Computed properties of CoCuIn (P63/mmc)

The starting structure is that of Ni2In (P6_3/mmc), with Ni replaced by equal parts of Co and Cu in one ordered arrangement.

Structure relaxed by PBEsol in the program GPAW. Also run on that structure: all-electron PW91 (FLEUR). Relaxed separately: the machine-learned potential MACE-MPA-0 and PBE (VASP).

Computing times, on virtual CPUs of a shared server
Method | k-points | One run
PBEsol (GPAW) | 10×10×7 | 2.4 min on 4 CPUs
PBE (VASP) | 10×10×7 | not given
PW91 (FLEUR) | 10×10×7 | not given
MACE-MPA-0 | n/a | under 1 s on 1 CPU
One run is the wall time to compute the 6-atom cell from scratch, at fixed geometry with those k-points, plus any analysis of its bands, orbitals and charges, which differs between methods.

A machine-learned potential finds that this structure, once disturbed, distorts and gains at least 50 meV per atom. The density of states is a broadened average over interpolated bands, and can be 20% or more from the value at the Fermi level itself. The spins were started parallel, and another order may lie lower.

data_CoCuIn
_symmetry_space_group_name_H-M 'P63/mmc'
_symmetry_Int_Tables_number 194
_cell_length_a 4.31
_cell_length_b 4.31
_cell_length_c 5.194
_cell_angle_alpha 90
_cell_angle_beta 90
_cell_angle_gamma 120
loop_
_atom_site_label
_atom_site_fract_x
_atom_site_fract_y
_atom_site_fract_z
Co1 0 0 0
Cu1 0.3333 0.6667 0.25
In1 0.6667 0.3333 0.25

Formation energy (eV/atom): PBEsol gives 0.158, MACE-MPA-0 gives 0.190, PBE gives 0.191
Spin moment per atom (μB): PBEsol gives 0.37, PBE gives 0.39, PW91 gives 0.36
Volume per atom (Å³): PBEsol gives 13.93, MACE-MPA-0 gives 14.56, PBE gives 14.72
Bulk modulus (GPa): MACE-MPA-0 gives 122
Density of states at E_F (states/eV per atom): PBEsol gives 0.69, PBE gives 0.65, PW91 gives 0.61

It has no band gap in PBEsol, and the states at the Fermi level are mainly Co d.

At 0 K, MACE-MPA-0 finds it unstable, with imaginary vibration at the zone centre (down to 32i cm⁻¹). In PBEsol it is unstable against its elements.